Relaxed structures: MnPd5

Shear strain was applied to MnPd5 between [1-100] and [11-20]. The strain is the decrease of the right angle between them, in hundredths of a radian. Indices refer to the conventional cell of the ordered crystal (P-62m). On the hexagonal axes of the simpler crystal in which Mn and Pd aren't told apart, [11-20] is of the type <10-10> and [1-100] is of the type <11-20>. Only the atoms relaxed in the strained cells.

MnPd5 (P-62m), spin-polarized, not the ground state, relaxed in LDA (VASP):
{"group": "P-62m", "cell": {"a": 4.69, "c": 4.418}, "sites": [["Mn", "1a", 0, 0, 0], ["Pd", "2c", "1/3", "2/3", 0], ["Pd", "3g", 0, 0.3312, 0.5]]}

MnPd5 (P-62m), spin-polarized, not the ground state, relaxed in HISS (our DFT code):
{"group": "P-62m", "cell": {"a": 4.793, "c": 4.577}, "sites": [["Mn", "1a", 0, 0, 0], ["Pd", "2c", "1/3", "2/3", 0], ["Pd", "3g", 0, 0.3323, 0.5]]}

MnPd5 (P-62m), +2.25% shear strain between [1-100] and [11-20], spin-polarized, not the ground state, relaxed in PBEsol (our DFT code):
{"group": "Pm", "cell": {"a": 4.695, "b": 4.461, "c": 4.742, "beta": 119.03}, "sites": [["Mn", "1a", 0.9966, 0, 0.9984], ["Pd", "1a", 0.3298, 0, 0.6663], ["Pd", "1a", 0.6631, 0, 0.3303], ["Pd", "1b", 0.0032, 0.5, 0.3337], ["Pd", "1b", 0.3359, 0.5, 0.0015], ["Pd", "1b", 0.6715, 0.5, 0.6699]]}

MnPd5 (P-62m), +2.25% shear strain between [1-100] and [11-20], spin-polarized, not the ground state, relaxed in HSE06 (our DFT code):
{"group": "Pm", "cell": {"a": 4.756, "b": 4.541, "c": 4.803, "beta": 119.03}, "sites": [["Mn", "1a", 0.9963, 0, 0.9983], ["Pd", "1a", 0.3296, 0, 0.6667], ["Pd", "1a", 0.6629, 0, 0.3298], ["Pd", "1b", 0.0033, 0.5, 0.3356], ["Pd", "1b", 0.3379, 0.5, 0.0015], ["Pd", "1b", 0.67, 0.5, 0.6682]]}

MnPd5 (P-62m), +2.25% shear strain between [1-100] and [11-20], spin-polarized, not the ground state, relaxed in HISS (our DFT code):
{"group": "Pm", "cell": {"a": 4.746, "b": 4.577, "c": 4.793, "beta": 119.03}, "sites": [["Mn", "1a", 0.9959, 0, 0.9981], ["Pd", "1a", 0.3289, 0, 0.6664], ["Pd", "1a", 0.6622, 0, 0.3294], ["Pd", "1b", 0.0034, 0.5, 0.3339], ["Pd", "1b", 0.337, 0.5, 0.0015], ["Pd", "1b", 0.6726, 0.5, 0.6707]]}

MnPd5 (P-62m), +4.5% shear strain between [1-100] and [11-20], spin-polarized, not the ground state, relaxed in PBEsol (our DFT code):
{"group": "Pm", "cell": {"a": 4.649, "b": 4.461, "c": 4.743, "beta": 118.05}, "sites": [["Mn", "1a", 0.9931, 0, 0.9969], ["Pd", "1a", 0.3262, 0, 0.666], ["Pd", "1a", 0.6595, 0, 0.3274], ["Pd", "1b", 0.0063, 0.5, 0.3351], ["Pd", "1b", 0.3395, 0.5, 0.0028], ["Pd", "1b", 0.6754, 0.5, 0.6719]]}

MnPd5 (P-62m), +4.5% shear strain between [1-100] and [11-20], spin-polarized, not the ground state, relaxed in HSE06 (our DFT code):
{"group": "Pm", "cell": {"a": 4.71, "b": 4.541, "c": 4.804, "beta": 118.05}, "sites": [["Mn", "1a", 0.9927, 0, 0.9969], ["Pd", "1a", 0.3259, 0, 0.6668], ["Pd", "1a", 0.6592, 0, 0.3267], ["Pd", "1b", 0.0067, 0.5, 0.3368], ["Pd", "1b", 0.3416, 0.5, 0.0028], ["Pd", "1b", 0.674, 0.5, 0.67]]}

MnPd5 (P-62m), +4.5% shear strain between [1-100] and [11-20], spin-polarized, not the ground state, relaxed in HISS (our DFT code):
{"group": "Pm", "cell": {"a": 4.7, "b": 4.577, "c": 4.794, "beta": 118.05}, "sites": [["Mn", "1a", 0.9919, 0, 0.9967], ["Pd", "1a", 0.3246, 0, 0.6664], ["Pd", "1a", 0.6578, 0, 0.3261], ["Pd", "1b", 0.0069, 0.5, 0.3352], ["Pd", "1b", 0.3414, 0.5, 0.0026], ["Pd", "1b", 0.6774, 0.5, 0.673]]}

MnPd5 (P-62m), +6.75% shear strain between [1-100] and [11-20], spin-polarized, not the ground state, relaxed in PBEsol (our DFT code):
{"group": "Pm", "cell": {"a": 4.604, "b": 4.461, "c": 4.744, "beta": 117.07}, "sites": [["Mn", "1a", 0.9896, 0, 0.9955], ["Pd", "1a", 0.3225, 0, 0.6658], ["Pd", "1a", 0.6558, 0, 0.3246], ["Pd", "1b", 0.0096, 0.5, 0.3364], ["Pd", "1b", 0.3432, 0.5, 0.004], ["Pd", "1b", 0.6794, 0.5, 0.6737]]}

MnPd5 (P-62m), +6.75% shear strain between [1-100] and [11-20], spin-polarized, not the ground state, relaxed in LDA (VASP):
{"group": "Pm", "cell": {"a": 4.554, "b": 4.417, "c": 4.693, "beta": 117.07}, "sites": [["Mn", "1a", 0.9893, 0, 0.9954], ["Pd", "1a", 0.3219, 0, 0.6656], ["Pd", "1a", 0.6553, 0, 0.3242], ["Pd", "1b", 0.0097, 0.5, 0.3355], ["Pd", "1b", 0.3429, 0.5, 0.0041], ["Pd", "1b", 0.681, 0.5, 0.6753]]}

MnPd5 (P-62m), +6.75% shear strain between [1-100] and [11-20], spin-polarized, not the ground state, relaxed in HSE06 (our DFT code):
{"group": "Pm", "cell": {"a": 4.663, "b": 4.541, "c": 4.806, "beta": 117.07}, "sites": [["Mn", "1a", 0.989, 0, 0.9958], ["Pd", "1a", 0.3222, 0, 0.6672], ["Pd", "1a", 0.6555, 0, 0.3242], ["Pd", "1b", 0.0102, 0.5, 0.3377], ["Pd", "1b", 0.3451, 0.5, 0.0037], ["Pd", "1b", 0.6779, 0.5, 0.6714]]}

MnPd5 (P-62m), +6.75% shear strain between [1-100] and [11-20], spin-polarized, not the ground state, relaxed in HISS (our DFT code):
{"group": "Pm", "cell": {"a": 4.653, "b": 4.577, "c": 4.796, "beta": 117.07}, "sites": [["Mn", "1a", 0.9884, 0, 0.9958], ["Pd", "1a", 0.321, 0, 0.6668], ["Pd", "1a", 0.654, 0, 0.3236], ["Pd", "1b", 0.0103, 0.5, 0.3362], ["Pd", "1b", 0.345, 0.5, 0.0033], ["Pd", "1b", 0.6813, 0.5, 0.6743]]}
